Relaxed structures: ZnSnS2

In a sheet of ZnSnS2, every Zn atom was replaced by Mg or Hg. Each began in the structure of ZnSnS2, and the atoms and the in-plane lattice relaxed within its symmetry.

A sheet of ZnSnS2, relaxed in PBE (GPAW):
4
Lattice="3.8664 0 0 -1.9332 3.3484 0 0 0 17.7539" pbc="T T F"
S 0 2.232 6.498
Zn 0 0 6.855
Sn 0 0 9.911
S 0 2.232 11.304

A sheet of ZnSnS2, relaxed in r2SCAN (GPAW):
4
Lattice="3.8214 0 0 -1.9107 3.3094 0 0 0 17.7539" pbc="T T F"
S 0 2.206 6.514
Zn 0 0 6.842
Sn 0 0 9.91
S 0 2.206 11.302

A sheet of ZnSnS2, relaxed in LDA (CP2K):
4
Lattice="3.763 0 0 -1.8815 3.2589 0 0 0 17.7539" pbc="T T F"
S 0 2.173 6.547
Zn 0 0 6.991
Sn 0 0 9.816
S 0 2.173 11.214

A sheet of MgSnS2, unstable to distortion according to a learned potential, relaxed in PBE (GPAW):
4
Lattice="4.0308 0 0 -2.0154 3.4908 0 0 0 17.769" pbc="T T F"
S 0 2.327 6.542
Mg 0 0 6.712
Sn 0 0 9.98
S 0 2.327 11.29

A sheet of HgSnS2, unstable to distortion according to a learned potential, relaxed in PBE (GPAW):
4
Lattice="4.1513 0 0 -2.0756 3.5951 0 0 0 18.0635" pbc="T T F"
S 0 2.397 6.458
Hg 0 0 7.09
Sn 0 0 10.145
S 0 2.397 11.358

A sheet of HgSnS2, unstable to distortion according to a learned potential, relaxed in r2SCAN (GPAW):
4
Lattice="4.0989 0 0 -2.0495 3.5498 0 0 0 18.0635" pbc="T T F"
S 0 2.367 6.463
Hg 0 0 7.119
Sn 0 0 10.12
S 0 2.367 11.348

A sheet of HgSnS2, unstable to distortion according to a learned potential, relaxed in LDA (CP2K):
4
Lattice="4.0161 0 0 -2.0081 3.4781 0 0 0 18.0635" pbc="T T F"
S 0 2.319 6.486
Hg 0 0 7.21
Sn 0 0 10.055
S 0 2.319 11.299
